Relaxed structures: NaLiCl2

Films of NaLiCl2 with (11-20) faces were cut to different thicknesses. Each has the bulk's composition, and bare surfaces. Indices refer to the conventional cell of the ordered crystal (R-3m). On the cubic axes of the simpler crystal in which Li and Na aren't told apart, (11-20) is of the type {110}. The in-plane lattice was held at the bulk's, and all atoms relaxed.

NaLiCl2 (R-3m), relaxed in PBEsol:
{"group": "R-3m", "cell": {"a": 3.758, "c": 18.657}, "sites": [["Cl", "6c", 0, 0, 0.2576], ["Li", "3a", 0, 0, 0], ["Na", "3b", 0, 0, 0.5]]}

The (11-20) surface of NaLiCl2 (R-3m), 5.6 Å film, relaxed in PBEsol:
12
Lattice="6.5867 -0.0001 0 -2.1445 6.1464 0 0 0 16.7585" pbc="T T F"
Na 3.293 0 6.432
Cl 0.868 1.606 6.503
Cl 3.574 4.54 6.503
Li -1.072 3.073 6.891
Li 0 0 8.379
Cl 4.47 1.479 8.379
Na 2.221 3.073 8.379
Cl -0.028 4.667 8.379
Li -1.072 3.073 9.868
Na 3.293 0 10.327
Cl 0.868 1.606 10.255
Cl 3.574 4.54 10.255

The (11-20) surface of NaLiCl2 (R-3m), 7.5 Å film, relaxed in PBEsol:
16
Lattice="6.5867 -0.0001 0 -2.1445 6.1464 0 0 0 18.6377" pbc="T T F"
Na 3.293 0 6.42
Cl 0.894 1.629 6.407
Cl 3.549 4.517 6.407
Li -1.072 3.073 7.007
Li 0 0 7.899
Cl 4.513 1.436 8.336
Na 2.221 3.073 8.258
Cl -0.071 4.71 8.336
Cl 1.002 1.637 10.302
Cl 3.44 4.509 10.302
Na 3.293 0 10.379
Li -1.072 3.073 10.739
Li 0 0 11.63
Cl 4.621 1.444 12.231
Na 2.221 3.073 12.217
Cl -0.179 4.703 12.231

The (11-20) surface of NaLiCl2 (R-3m), 9.4 Å film, relaxed in PBEsol:
20
Lattice="6.5867 -0.0001 0 -2.1445 6.1464 0 0 0 20.5169" pbc="T T F"
Na 3.293 0 6.452
Cl 0.897 1.586 6.469
Cl 3.545 4.56 6.469
Li -1.072 3.073 6.929
Li 0 0 8.155
Na 2.221 3.073 8.31
Cl 4.503 1.511 8.356
Cl -0.06 4.636 8.356
Na 3.293 0 10.258
Cl 0.948 1.546 10.258
Li -1.072 3.073 10.258
Cl 3.494 4.6 10.258
Cl 4.503 1.511 12.161
Na 2.221 3.073 12.207
Cl -0.06 4.636 12.161
Li 0 0 12.362
Li -1.072 3.073 13.588
Cl 0.897 1.586 14.048
Cl 3.545 4.56 14.048
Na 3.293 0 14.065

The (11-20) surface of NaLiCl2 (R-3m), 11.3 Å film, relaxed in PBEsol:
24
Lattice="6.5867 -0.0001 0 -2.1445 6.1464 0 0 0 22.3962" pbc="T T F"
Na 3.293 0 6.439
Cl 0.891 1.594 6.436
Cl 3.552 4.552 6.436
Li -1.072 3.073 6.954
Li 0 0 8.056
Cl 4.496 1.494 8.346
Na 2.221 3.073 8.261
Cl -0.053 4.652 8.346
Cl 0.96 1.536 10.234
Cl 3.483 4.61 10.234
Na 3.293 0 10.299
Li -1.072 3.073 10.454
Li 0 0 11.942
Na 2.221 3.073 12.097
Cl 4.555 1.537 12.162
Cl -0.113 4.609 12.162
Na 3.293 0 14.136
Cl 1.019 1.579 14.05
Cl 3.423 4.568 14.05
Li -1.072 3.073 14.34
Li 0 0 15.442
Cl 4.624 1.479 15.96
Na 2.221 3.073 15.957
Cl -0.182 4.667 15.96
